Relaxed structures: SnO

The amount of F in a sheet of SnO was varied, by putting it in place of one O atom in cells of 36, 16 and 8 atoms. In each cell the atoms and the in-plane lattice relaxed.

A sheet of SnO, relaxed in PBE (GPAW):
4
Lattice="3.8336 0 0 0 3.8336 0 0 0 15.3239" pbc="T T F"
Sn 1.917 0 6.485
O 0 0 7.662
O 1.917 1.917 7.662
Sn 0 1.917 8.839

F substituting for O in a sheet of SnO, 5.56% F, relaxed in PBE (GPAW):
36
Lattice="11.4918 0 0 0 11.4918 0 0 0 15.3239" pbc="T T F"
Sn 5.729 3.864 6.425
Sn 9.594 3.864 6.425
Sn 5.729 11.459 6.425
Sn 9.594 11.459 6.425
Sn 1.915 4.013 6.46
Sn 1.915 7.661 6.55
Sn 5.722 7.661 6.505
Sn 9.6 7.661 6.505
Sn 1.915 11.31 6.46
O 5.767 1.915 7.534
O 9.555 1.915 7.534
O 7.661 3.844 7.584
O 7.661 11.479 7.584
O 0.022 0.022 7.662
O 3.809 0.022 7.662
F 1.915 1.915 7.662
O 0.022 3.809 7.662
O 3.809 3.809 7.662
O 5.736 5.736 7.662
O 9.587 5.736 7.662
O 3.844 7.661 7.74
O 7.661 7.661 7.662
O 11.479 7.661 7.74
O 5.736 9.587 7.662
O 9.587 9.587 7.662
O 1.915 5.767 7.79
O 1.915 9.555 7.79
Sn 7.661 1.915 8.774
Sn 7.661 5.722 8.819
Sn 7.661 9.6 8.819
Sn 4.013 1.915 8.864
Sn 11.31 1.915 8.864
Sn 3.864 5.729 8.899
Sn 11.459 5.729 8.899
Sn 3.864 9.594 8.899
Sn 11.459 9.594 8.899

F substituting for O in a sheet of SnO, 5.56% F, relaxed in LDA (CP2K):
36
Lattice="11.2173 0 0 0 11.2173 0 0 0 15.3239" pbc="T T F"
Sn 5.589 3.76 6.442
Sn 9.368 3.76 6.442
Sn 5.589 11.196 6.442
Sn 9.368 11.196 6.442
Sn 1.87 3.897 6.454
Sn 1.87 7.478 6.543
Sn 5.583 7.478 6.51
Sn 9.374 7.478 6.51
Sn 1.87 11.06 6.454
O 5.629 1.87 7.572
O 9.327 1.87 7.572
O 7.478 3.749 7.593
O 7.478 11.207 7.593
O 0.038 0.038 7.662
O 3.702 0.038 7.662
F 1.87 1.87 7.662
O 0.038 3.702 7.662
O 3.702 3.702 7.662
O 5.591 5.591 7.662
O 9.366 5.591 7.662
O 3.749 7.478 7.731
O 7.478 7.478 7.662
O 11.207 7.478 7.731
O 5.591 9.366 7.662
O 9.366 9.366 7.662
O 1.87 5.629 7.752
O 1.87 9.327 7.752
Sn 7.478 1.87 8.781
Sn 7.478 5.583 8.814
Sn 7.478 9.374 8.814
Sn 3.897 1.87 8.87
Sn 11.06 1.87 8.87
Sn 3.76 5.589 8.882
Sn 11.196 5.589 8.882
Sn 3.76 9.368 8.882
Sn 11.196 9.368 8.882

F substituting for O in a sheet of SnO, 12.5% F, relaxed in PBE (GPAW):
16
Lattice="7.6671 0 0 0 7.6671 0 0 0 15.3239" pbc="T T F"
Sn 5.75 3.878 6.437
Sn 1.917 4.002 6.449
Sn 1.917 7.498 6.449
Sn 5.75 7.623 6.437
O 5.75 1.917 7.512
O 0.001 0.001 7.662
O 3.833 0.001 7.662
F 1.917 1.917 7.662
O 0.001 3.833 7.662
O 3.833 3.833 7.662
O 5.75 5.75 7.662
O 1.917 5.75 7.812
Sn 4.002 1.917 8.875
Sn 7.498 1.917 8.875
Sn 3.878 5.75 8.887
Sn 7.623 5.75 8.887

F substituting for O in a sheet of SnO, 12.5% F, relaxed in LDA (CP2K):
16
Lattice="7.4705 0 0 0 7.4705 0 0 0 15.3239" pbc="T T F"
Sn 1.868 3.879 6.44
Sn 1.868 7.327 6.44
Sn 5.603 3.763 6.453
Sn 5.603 7.442 6.453
O 5.603 1.868 7.556
O 0.016 0.016 7.662
O 3.719 0.016 7.662
F 1.868 1.868 7.662
O 0.016 3.719 7.662
O 3.719 3.719 7.662
O 5.603 5.603 7.662
O 1.868 5.603 7.768
Sn 3.879 1.868 8.884
Sn 7.327 1.868 8.884
Sn 3.763 5.603 8.871
Sn 7.442 5.603 8.871

F substituting for O in a sheet of SnO, 25% F, relaxed in PBE (GPAW):
8
Lattice="-3.8161 3.8161 0 -3.8161 -3.8161 0 0 0 15.3239" pbc="T T F"
Sn -5.724 -0.122 6.383
Sn -1.908 0.122 6.383
F -1.908 -1.908 7.662
O -3.816 0 7.662
O 0 0 7.662
O -1.908 1.908 7.662
Sn -3.938 -1.908 8.941
Sn -3.694 1.908 8.941

F substituting for O in a sheet of SnO, 25% F, relaxed in r2SCAN (VASP):
8
Lattice="-3.7455 3.7455 0 -3.7455 -3.7455 0 0 0 15.3239" pbc="T T F"
Sn -5.618 -0.118 6.378
Sn -1.873 0.118 6.378
F -1.873 -1.873 7.662
O -3.746 0 7.662
O 0 0 7.662
O -1.873 1.873 7.662
Sn -3.864 -1.873 8.946
Sn -3.627 1.873 8.946

F substituting for O in a sheet of SnO, 25% F, relaxed in LDA (CP2K):
8
Lattice="-3.7199 3.7199 0 -3.7199 -3.7199 0 0 0 15.3239" pbc="T T F"
Sn -5.58 -0.117 6.391
Sn -1.86 0.117 6.391
F -1.86 -1.86 7.662
O -3.72 0 7.662
O 0 0 7.662
O -1.86 1.86 7.662
Sn -3.837 -1.86 8.933
Sn -3.603 1.86 8.933
